Relaxed structures: HfNb2Mo3N6

In HfNb2Mo3N6, one Nb atom in 6 (site 2 of 2) was replaced by Ta or W. All runs used one cell of 36 atoms, in which the atoms and the lattice relaxed.

HfNb2Mo3N6 (P312), relaxed in r2SCAN:
{"group": "P312", "cell": {"a": 5.039, "c": 5.759}, "sites": [["Hf", "1d", "1/3", "2/3", 0.5], ["Mo", "1c", "1/3", "2/3", 0], ["Mo", "1e", "2/3", "1/3", 0], ["Mo", "1f", "2/3", "1/3", 0.5], ["N", "6l", 0.3338, 0.0013, 0.2479], ["Nb", "1a", 0, 0, 0], ["Nb", "1b", 0, 0, 0.5]]}

Ta substituting for Nb (site 2 of 2) in HfNb2Mo3N6 (P312), 1 in 6, relaxed in r2SCAN:
{"group": "R32", "cell": {"a": 8.727, "c": 17.278}, "sites": [["Hf", "9e", 0, 0.6652, 0.5], ["Mo", "9d", 0, 0.3333, 0], ["Mo", "9d", 0, 0.6669, 0], ["Mo", "9e", 0, 0.3338, 0.5], ["N", "18f", 0.1099, 0.8899, 0.417], ["N", "18f", 0.1103, 0.2219, 0.7492], ["N", "18f", 0.1105, 0.2225, 0.0824], ["Nb", "3a", 0, 0, 0], ["Nb", "6c", 0, 0, 0.1667], ["Nb", "6c", 0, 0, 0.3332], ["Ta", "3b", 0, 0, 0.5]]}

Ta substituting for Nb (site 2 of 2) in HfNb2Mo3N6 (P312), 1 in 6, relaxed in PBEsol:
{"group": "R32", "cell": {"a": 8.662, "c": 17.202}, "sites": [["Hf", "9e", 0, 0.6655, 0.5], ["Mo", "9d", 0, 0.3336, 0], ["Mo", "9d", 0, 0.6668, 0], ["Mo", "9e", 0, 0.3335, 0.5], ["N", "18f", 0.1094, 0.2209, 0.4164], ["N", "18f", 0.1094, 0.2225, 0.749], ["N", "18f", 0.1096, 0.223, 0.0821], ["Nb", "3a", 0, 0, 0], ["Nb", "6c", 0, 0, 0.1666], ["Nb", "6c", 0, 0, 0.3331], ["Ta", "3b", 0, 0, 0.5]]}

W substituting for Nb (site 2 of 2) in HfNb2Mo3N6 (P312), 1 in 6, relaxed in r2SCAN:
{"group": "R32", "cell": {"a": 8.713, "c": 17.263}, "sites": [["Hf", "9e", 0, 0.6689, 0.5], ["Mo", "9d", 0, 0.333, 0], ["Mo", "9d", 0, 0.6659, 0], ["Mo", "9e", 0, 0.3321, 0.5], ["N", "18f", 0.1088, 0.2191, 0.4165], ["N", "18f", 0.1105, 0.2224, 0.7498], ["N", "18f", 0.1106, 0.2223, 0.0823], ["Nb", "3a", 0, 0, 0], ["Nb", "6c", 0, 0, 0.1662], ["Nb", "6c", 0, 0, 0.3329], ["W", "3b", 0, 0, 0.5]]}

W substituting for Nb (site 2 of 2) in HfNb2Mo3N6 (P312), 1 in 6, relaxed in PBEsol:
{"group": "R32", "cell": {"a": 8.649, "c": 17.184}, "sites": [["Hf", "9e", 0, 0.6683, 0.5], ["Mo", "9d", 0, 0.333, 0], ["Mo", "9d", 0, 0.6662, 0], ["Mo", "9e", 0, 0.3324, 0.5], ["N", "18f", 0.1081, 0.2197, 0.4163], ["N", "18f", 0.1096, 0.2229, 0.7493], ["N", "18f", 0.1097, 0.2228, 0.0821], ["Nb", "3a", 0, 0, 0], ["Nb", "6c", 0, 0, 0.1663], ["Nb", "6c", 0, 0, 0.333], ["W", "3b", 0, 0, 0.5]]}
